Relaxed structures: HfSnO4

The amount of N in strained HfSnO4 was varied, by putting it in place of one O atom (next to 2 Hf and 1 Sn) in cells of 24, 12 and 6 atoms. In each cell the atoms and the lattice normal to the strained plane relaxed.

N substituting for O (next to 2 Hf and 1 Sn) in HfSnO4 (Cmmm), under -0.8% of biaxial strain in the (010) plane ({110} on the underlying tetragonal axes), 6.25% N, spin-polarized, relaxed in PBEsol (VASP):
{"group": "Imm2", "cell": {"a": 6.851, "b": 12.676, "c": 6.72}, "sites": [["Hf", "4d", 0, 0.1271, 0.5102], ["Hf", "4d", 0, 0.3755, 0.4971], ["N", "2a", 0, 0, 0.3035], ["O", "2a", 0, 0, 0.6978], ["O", "2b", 0, 0.5, 0.3032], ["O", "2b", 0, 0.5, 0.6939], ["O", "4d", 0, 0.2491, 0.3064], ["O", "4d", 0, 0.2546, 0.6978], ["O", "8e", 0.197, 0.3759, 0.0017], ["O", "8e", 0.1971, 0.1265, 0.9923], ["Sn", "2a", 0, 0, 0], ["Sn", "2b", 0, 0.5, 0.9984], ["Sn", "4d", 0, 0.2499, 0.0023]]}

N substituting for O (next to 2 Hf and 1 Sn) in HfSnO4 (Cmmm), under -0.8% of biaxial strain in the (010) plane ({110} on the underlying tetragonal axes), 12.5% N, spin-polarized, relaxed in PBEsol (VASP):
12
Lattice="-3.1691 3.3598 -3.4299 -3.1691 -3.3598 3.4299 -3.1691 3.3598 3.4299" pbc="T T T"
Sn -3.169 0.039 0
O -3.169 2.077 0
Hf -4.737 3.405 0
O -4.728 -0.039 1.361
O -1.61 -0.039 1.361
O -7.897 3.321 2.069
O -4.779 3.321 2.069
N -3.169 -1.346 3.43
Hf -4.77 0.046 3.43
O -6.338 1.35 3.43
O -3.169 1.325 3.43
Sn -3.169 3.34 3.43

N substituting for O (next to 2 Hf and 1 Sn) in HfSnO4 (Cmmm), under -0.8% of biaxial strain in the (010) plane ({110} on the underlying tetragonal axes), 25% N, spin-polarized, relaxed in PBEsol (VASP):
6
Lattice="3.1691 0 0 0 -3.3598 3.4361 0 -3.3598 -3.4361" pbc="T T T"
O 1.585 -3.438 -2.056
Sn 0 -6.701 0
N 0 -4.679 0
Hf 1.585 -3.268 0
O 0 -1.995 0
O 1.585 -3.438 2.056
